Relaxed structures: Ag2In

One point defect at a time was put into Ag2In: In-on-Ag antisite (site 1 of 2); C interstitial. The perfect cell has 24 atoms. Its lattice was held, and the atoms relaxed.

Ag2In (Pnma), relaxed in r2SCAN:
{"group": "Pnma", "cell": {"a": 6.007, "b": 4.244, "c": 8.878}, "sites": [["Ag", "4c", 0.1169, 0.25, 0.2455], ["Ag", "4c", 0.1275, 0.25, 0.5804], ["In", "4c", 0.1402, 0.25, 0.9101]]}

Ag2In (Pnma), relaxed in PBEsol:
{"group": "Pnma", "cell": {"a": 5.928, "b": 4.208, "c": 8.777}, "sites": [["Ag", "4c", 0.1151, 0.25, 0.2451], ["Ag", "4c", 0.1299, 0.25, 0.5795], ["In", "4c", 0.1416, 0.25, 0.9088]]}

Ag2In (Pnma), relaxed in r2SCAN+D3(BJ)-ATM:
{"group": "Pnma", "cell": {"a": 5.972, "b": 4.226, "c": 8.837}, "sites": [["Ag", "4c", 0.1165, 0.25, 0.2456], ["Ag", "4c", 0.1281, 0.25, 0.5804], ["In", "4c", 0.1401, 0.25, 0.9102]]}

A neutral In-on-Ag antisite (site 1 of 2) in Ag2In (Pnma), 24-atom cell, relaxed in r2SCAN:
24
Lattice="-6.0071 4.2444 0 6.0071 4.2444 0 0 -4.2444 -8.8778" pbc="T T T"
Ag -2.261 1.061 -8.186
In 0.834 -3.183 -8.068
Ag 3.806 1.061 -8.118
In 0.886 1.061 -8.049
Ag -0.699 -1.06 -6.684
Ag -0.699 3.182 -6.684
Ag 2.301 -1.054 -6.632
Ag 2.301 3.176 -6.632
In -2.193 1.061 -5.315
Ag 0.714 1.061 -5.17
In 3.856 1.061 -5.233
Ag 0.775 5.305 -5.164
Ag -0.788 -1.069 -3.724
In 2.114 3.124 -3.684
In -3.893 3.243 -3.684
Ag -0.788 3.191 -3.724
Ag -2.298 5.305 -2.264
In -2.31 1.061 -2.212
Ag 0.711 1.061 -2.157
Ag 0.7 5.305 -2.224
In -0.781 3.261 -0.752
In -0.781 7.35 -0.752
Ag -3.757 3.205 -0.712
Ag 2.25 3.161 -0.712

A neutral In-on-Ag antisite (site 1 of 2) in Ag2In (Pnma), 24-atom cell, relaxed in PBEsol:
24
Lattice="-5.9279 4.2077 0 5.9279 4.2077 0 0 -4.2077 -8.7765" pbc="T T T"
Ag -2.218 1.052 -8.097
In 0.833 -3.156 -7.964
In 0.885 1.052 -7.951
Ag 3.774 1.052 -8.037
Ag -0.679 -1.05 -6.61
Ag 2.28 -1.042 -6.554
Ag 2.28 3.146 -6.554
Ag -0.679 3.154 -6.61
In -2.158 1.052 -5.265
In 3.812 1.052 -5.184
Ag 0.712 1.052 -5.103
Ag 0.777 5.26 -5.097
Ag -0.799 -1.056 -3.685
Ag -0.799 3.16 -3.685
In 2.073 3.093 -3.635
In -3.855 3.219 -3.635
In -2.288 1.052 -2.184
Ag -2.278 5.26 -2.242
Ag 0.686 5.26 -2.201
Ag 0.686 1.052 -2.125
In -0.772 3.238 -0.751
In -0.772 7.282 -0.751
Ag 2.214 3.133 -0.7
Ag -3.714 3.179 -0.7

A neutral In-on-Ag antisite (site 1 of 2) in Ag2In (Pnma), 24-atom cell, relaxed in r2SCAN+D3(BJ)-ATM:
24
Lattice="-5.9724 4.2258 0 5.9724 4.2258 0 0 -4.2258 -8.8367" pbc="T T T"
Ag -2.244 1.056 -8.147
Ag 3.786 1.056 -8.083
In 0.828 -3.169 -8.031
In 0.877 1.056 -8.012
Ag -0.694 -1.055 -6.652
Ag -0.694 3.168 -6.652
Ag 2.288 -1.049 -6.602
Ag 2.288 3.162 -6.602
In -2.181 1.056 -5.288
In 3.831 1.056 -5.209
Ag 0.715 1.056 -5.145
Ag 0.771 5.282 -5.139
Ag -0.787 -1.062 -3.706
In 2.104 3.112 -3.668
In -3.868 3.227 -3.668
Ag -0.787 3.175 -3.706
Ag -2.286 5.282 -2.254
In -2.296 1.056 -2.203
Ag 0.697 5.282 -2.212
Ag 0.704 1.056 -2.147
Ag 2.236 3.149 -0.71
Ag -3.736 3.189 -0.71
In -0.776 3.245 -0.748
In -0.776 7.32 -0.748

A neutral C interstitial in Ag2In (Pnma), 24-atom cell, relaxed in r2SCAN:
25
Lattice="-6.0071 4.2444 0 6.0071 4.2444 0 0 -4.2444 -8.8778" pbc="T T T"
Ag -2.244 1.108 -8.186
Ag 3.764 1.184 -8.186
In 0.827 -3.114 -8.096
In 0.827 1.161 -8.096
Ag -0.687 -0.976 -6.75
Ag 2.212 -0.976 -6.775
Ag -0.698 3.268 -6.765
Ag 2.248 3.268 -6.635
In -2.133 1.037 -5.275
In 3.874 1.255 -5.275
Ag 0.777 1.142 -5.164
Ag 0.777 5.394 -5.164
C -2.352 3.268 -5.041
Ag -0.742 -0.976 -3.72
Ag -0.59 3.268 -3.658
In 2.2 3.268 -3.625
In -3.941 3.268 -3.505
Ag -2.279 1.102 -2.242
Ag 0.727 1.147 -2.168
Ag -2.279 5.434 -2.242
Ag 0.727 5.389 -2.168
In -0.83 3.268 -0.842
In -0.83 7.513 -0.779
Ag -3.733 3.268 -0.708
Ag 2.235 3.268 -0.72

A neutral C interstitial in Ag2In (Pnma), 24-atom cell, relaxed in PBEsol:
25
Lattice="-5.9279 4.2077 0 5.9279 4.2077 0 0 -4.2077 -8.7765" pbc="T T T"
Ag -2.204 1.104 -8.099
Ag 3.724 1.168 -8.099
In 0.821 -3.089 -7.996
In 0.821 1.154 -7.996
Ag -0.671 -0.968 -6.676
Ag 2.193 -0.968 -6.683
Ag -0.69 3.24 -6.676
Ag 2.223 3.24 -6.561
In -2.106 1.012 -5.22
In 3.822 1.26 -5.22
Ag 0.778 1.135 -5.099
Ag 0.778 5.345 -5.099
C -2.3 3.24 -5.006
Ag -0.737 -0.968 -3.678
Ag -0.6 3.24 -3.622
In 2.163 3.24 -3.566
In -3.883 3.24 -3.47
Ag -2.253 1.101 -2.225
Ag -2.253 5.379 -2.225
Ag 0.712 1.134 -2.14
Ag 0.712 5.346 -2.14
In -0.825 3.24 -0.833
In -0.831 7.448 -0.781
Ag -3.697 3.24 -0.696
Ag 2.192 3.24 -0.704

A neutral C interstitial in Ag2In (Pnma), 24-atom cell, relaxed in r2SCAN+D3(BJ)-ATM:
25
Lattice="-5.9724 4.2258 0 5.9724 4.2258 0 0 -4.2258 -8.8367" pbc="T T T"
In 0.82 -3.1 -8.06
Ag -2.229 1.106 -8.147
In 0.82 1.156 -8.06
Ag 3.744 1.176 -8.147
Ag -0.684 -0.972 -6.718
Ag 2.199 -0.972 -6.745
Ag -0.69 3.254 -6.732
Ag 2.238 3.254 -6.605
In -2.122 1.03 -5.25
In 3.851 1.252 -5.25
Ag 0.776 1.137 -5.14
Ag 0.776 5.371 -5.14
C -2.338 3.254 -5.019
Ag -0.742 -0.972 -3.702
Ag -0.586 3.254 -3.639
In 2.191 3.254 -3.61
In -3.921 3.254 -3.487
Ag -2.267 1.103 -2.235
Ag 0.722 1.143 -2.157
Ag -2.267 5.405 -2.235
Ag 0.722 5.365 -2.157
In -0.824 3.254 -0.833
In -0.825 7.48 -0.777
Ag -3.715 3.254 -0.702
Ag 2.221 3.254 -0.719
